Relaxed structures: Ca2AgBiS4

In Ca2AgBiS4, a fraction x of the Bi atoms was replaced by Sb. Every composition used one cell of 16 atoms with 2 of these sites, and the atoms and the lattice relaxed.

Ca2AgBiS4 (P2/m), relaxed in HSE06 (VASP):
{"group": "P2/m", "cell": {"a": 6.908, "b": 4.039, "c": 6.971, "beta": 109.37}, "sites": [["Ag", "1a", 0, 0, 0], ["Bi", "1f", 0, 0.5, 0.5], ["Ca", "1e", 0.5, 0.5, 0], ["Ca", "1g", 0.5, 0, 0.5], ["S", "2m", 0.2495, 0, 0.7456], ["S", "2n", 0.2499, 0.5, 0.2549]]}

Ca4Ag2BiSbS8 (C2/m), unstable to distortion according to a learned potential, relaxed in PBEsol (GPAW):
{"group": "C2/m", "cell": {"a": 13.574, "b": 7.969, "c": 7.86, "beta": 124.5}, "sites": [["Ag", "4e", 0.25, 0.25, 0], ["Bi", "2c", 0, 0, 0.5], ["Ca", "2a", 0, 0, 0], ["Ca", "2b", 0, 0.5, 0], ["Ca", "4f", 0.25, 0.25, 0.5], ["S", "4i", 0.2448, 0.5, 0.7478], ["S", "4i", 0.2486, 0, 0.7516], ["S", "8j", 0.0014, 0.2534, 0.2541], ["Sb", "2d", 0, 0.5, 0.5]]}

Ca4Ag2BiSbS8 (C2/m), unstable to distortion according to a learned potential, relaxed in r2SCAN (VASP):
{"group": "C2/m", "cell": {"a": 13.739, "b": 8.049, "c": 7.985, "beta": 124.73}, "sites": [["Ag", "4e", 0.25, 0.25, 0], ["Bi", "2c", 0, 0, 0.5], ["Ca", "2a", 0, 0, 0], ["Ca", "2b", 0, 0.5, 0], ["Ca", "4f", 0.25, 0.25, 0.5], ["S", "4i", 0.2447, 0.5, 0.7441], ["S", "4i", 0.2483, 0, 0.7475], ["S", "8j", 0.0016, 0.2532, 0.2553], ["Sb", "2d", 0, 0.5, 0.5]]}

Ca2AgSbS4 (P2/m), relaxed in HSE06 (VASP):
{"group": "P2/m", "cell": {"a": 6.832, "b": 4.0, "c": 6.939, "beta": 109.37}, "sites": [["Ag", "1a", 0, 0, 0], ["Ca", "1e", 0.5, 0.5, 0], ["Ca", "1g", 0.5, 0, 0.5], ["S", "2m", 0.2438, 0, 0.7404], ["S", "2n", 0.2453, 0.5, 0.2574], ["Sb", "1f", 0, 0.5, 0.5]]}

Ca2AgSbS4 (P2/m), relaxed in PBEsol (GPAW):
{"group": "P2/m", "cell": {"a": 6.75, "b": 3.966, "c": 6.868, "beta": 109.82}, "sites": [["Ag", "1a", 0, 0, 0], ["Ca", "1e", 0.5, 0.5, 0], ["Ca", "1g", 0.5, 0, 0.5], ["S", "2m", 0.2457, 0, 0.7433], ["S", "2n", 0.2416, 0.5, 0.2517], ["Sb", "1f", 0, 0.5, 0.5]]}
